Relaxed structures: SrSnMoO6

One point defect at a time was put into SrSnMoO6: O vacancy; Sr interstitial; Sn interstitial. The perfect cell has 27 atoms. Its lattice was held, and the atoms relaxed.

A neutral O vacancy in SrSnMoO6 (P312), 27-atom cell, relaxed in PBEsol (Quantum ESPRESSO):
26
Lattice="5.3346 0 5.2355 -2.6673 4.6199 5.2355 -2.6673 -4.6199 5.2355" pbc="T T T"
Sn -0.02 0.034 2.563
O 1.237 1.27 3.686
O 0.589 -1.577 3.792
O -1.673 0.407 3.784
Sr -0.011 2.968 5.189
O -0.71 -1.685 6.594
O 1.867 0.267 6.769
O -1.168 1.514 6.823
Mo -0.12 -3.031 7.593
Sn -0.029 0.038 7.899
Mo 2.646 1.516 7.878
Mo -2.636 1.625 7.94
O 0.671 -1.873 8.802
O -4.412 1.443 8.867
O -1.893 0.324 9.035
O 1.138 1.46 8.989
O 3.284 3.106 9.03
Sr 2.579 -1.495 10.365
Sr -0.051 2.867 10.651
O 1.826 0.381 11.858
O -0.566 -1.656 11.955
O -3.54 -0.003 12.047
O 1.718 -3.065 12.073
O -1.15 1.099 12.064
O 1.843 3.093 12.076
Sn 0.248 -0.076 12.969

A neutral Sr interstitial in SrSnMoO6 (P312), 27-atom cell, relaxed in PBEsol (Quantum ESPRESSO):
28
Lattice="5.3346 0 5.2355 -2.6673 4.6199 5.2355 -2.6673 -4.6199 5.2355" pbc="T T T"
Sn -0.004 0.025 2.604
Sr -2.472 -1.622 5.229
Sr 2.661 -1.292 5.23
Sr -0.195 2.988 5.229
O -0.438 -1.687 6.542
O 1.695 0.503 6.54
O -1.267 1.257 6.542
O -0.705 -4.324 6.772
O 4.113 1.59 6.768
O -3.418 2.807 6.774
Sn -0.003 0.024 7.539
Mo 0.043 -3.033 7.846
Mo -2.67 1.515 7.849
Mo 2.621 1.591 7.845
O 0.837 -1.426 8.781
O -1.676 0.023 8.784
O 0.832 1.476 8.782
O -1.457 -3.036 8.915
O 3.375 0.297 8.915
O -1.926 2.815 8.917
O 0.962 -4.121 9.153
O -4.073 1.26 9.157
O 3.103 2.932 9.156
Sr 0.001 0.022 10.469
O -0.843 -1.424 12.154
O 1.674 0.019 12.155
O -0.834 1.476 12.152
Sn -0.001 0.024 13.399

A neutral Sn interstitial in SrSnMoO6 (P312), 27-atom cell, relaxed in PBEsol (Quantum ESPRESSO):
28
Lattice="5.3346 0 5.2355 -2.6673 4.6199 5.2355 -2.6673 -4.6199 5.2355" pbc="T T T"
Sn 0.092 -0.077 2.631
O -1.608 0.321 3.56
O 0.658 -1.695 3.724
O 1.106 1.438 3.851
Sr -2.451 -1.269 5.084
Sr -0.314 3.124 5.116
O 1.838 0.153 6.441
O 4.29 1.293 6.464
O -1.068 -4.428 6.612
O -0.685 -1.445 6.645
O -1.105 1.36 6.672
O -3.252 2.935 6.72
Sn -0.041 -3.052 7.595
Mo 2.743 1.587 7.645
Sn 0.019 0.036 7.737
Mo -2.699 1.481 7.833
O 3.207 3.032 8.746
O 1.195 1.208 8.804
O -1.7 0.263 8.893
O -4.26 1.337 8.909
O 0.857 -4.342 9.063
O 0.61 -1.649 9.172
Sr 0.15 2.81 10.309
Mo 0.036 -3.021 10.483
O -0.935 -1.593 11.777
O 1.714 0.226 11.94
O -0.973 1.454 11.879
Sn -0.091 0.051 12.969
